Hf3TiB4 (Cmmm)

This crystal was built from Hf3TiC4 (Cmmm; itself made from HfC by substitution) by replacing C by B.

How was it computed?
We optimised the atoms and lattice with plane-wave PBEsol in Quantum ESPRESSO, keeping the symmetry. For comparison we relaxed it with the machine-learned potential MACE-MPA-0.

Computing times, on virtual CPUs of a shared server
Method | k-points | One run
PBEsol (Quantum ESPRESSO) | 8×8×12 | 94 s on 8 CPUs
r2SCAN (VASP) | 8×8×12 | not given
MACE-MPA-0 | n/a | under 1 s on 1 CPU
One run is the wall time to compute the 8-atom cell from scratch, at fixed geometry with those k-points, plus any analysis of its bands, orbitals and charges, which differs between methods.

The density of states is a broadened average over interpolated bands, and can be 20% or more from the value at the Fermi level itself.

Where are the atoms?
data_Hf3TiB4
_symmetry_space_group_name_H-M 'Cmmm'
_symmetry_Int_Tables_number 65
_cell_length_a 6.674
_cell_length_b 9.445
_cell_length_c 3.346
_cell_angle_alpha 90
_cell_angle_beta 90
_cell_angle_gamma 90
loop_
_atom_site_label
_atom_site_fract_x
_atom_site_fract_y
_atom_site_fract_z
B1 0.2364 0 0
B2 0 0.2429 0.5
Ti1 0 0 0.5
Hf1 0.25 0.25 0
Hf2 0 0.5 0.5

What does the calculation predict?
Property | Method and value
Formation energy (eV/atom) | PBEsol gives −0.384, MACE-MPA-0 gives −0.390
Volume per atom (Å³) | PBEsol gives 13.18, MACE-MPA-0 gives 13.69
Bulk modulus (GPa) | MACE-MPA-0 gives 183
Density of states at E_F (states/eV per atom) | PBEsol gives 0.54

It has no band gap in PBEsol, and the states at the Fermi level are mainly B p and Hf d.

What is known of its stability?
At 0 K, MACE-MPA-0 finds no imaginary vibration in a supercell of 16 atoms.